Relaxed structures: Pb4SnSe5

Shear strain was applied to Pb4SnSe5 between [100] and [001]. The strain is the decrease of the right angle between them, in hundredths of a radian. Indices refer to the conventional cell of the ordered crystal (I4/mmm). On the cubic axes of the simpler crystal in which Sn and Pb aren't told apart, [001] is of the type <100> and [100] is of the type <110>. Only the atoms relaxed in the strained cells.

Pb4SnSe5 (I4/mmm), +0.75% shear strain between [100] and [001], relaxed in LDA (VASP):
{"group": "C2/m", "cell": {"a": 30.366, "b": 4.254, "c": 4.254, "beta": 97.62}, "sites": [["Pb", "4i", 0.0999, 0.5, 0.5998], ["Pb", "4i", 0.1994, 0, 0.1993], ["Se", "2d", 0, 0.5, 0.5], ["Se", "4i", 0.0979, 0, 0.0975], ["Se", "4i", 0.2004, 0.5, 0.7005], ["Sn", "2a", 0, 0, 0]]}

Pb4SnSe5 (I4/mmm), +1.5% shear strain between [100] and [001], relaxed in LDA (VASP):
{"group": "C2/m", "cell": {"a": 30.335, "b": 4.254, "c": 4.254, "beta": 97.2}, "sites": [["Pb", "4i", 0.0999, 0.5, 0.5995], ["Pb", "4i", 0.1994, 0, 0.1994], ["Se", "2d", 0, 0.5, 0.5], ["Se", "4i", 0.0979, 0, 0.0971], ["Se", "4i", 0.2004, 0.5, 0.7006], ["Sn", "2a", 0, 0, 0]]}

Pb4SnSe5 (I4/mmm), +2.25% shear strain between [100] and [001], relaxed in LDA (VASP):
{"group": "C2/m", "cell": {"a": 30.304, "b": 4.254, "c": 4.255, "beta": 96.78}, "sites": [["Pb", "4i", 0.0999, 0.5, 0.5994], ["Pb", "4i", 0.1994, 0, 0.1994], ["Se", "2d", 0, 0.5, 0.5], ["Se", "4i", 0.0979, 0, 0.0967], ["Se", "4i", 0.2004, 0.5, 0.7008], ["Sn", "2a", 0, 0, 0]]}
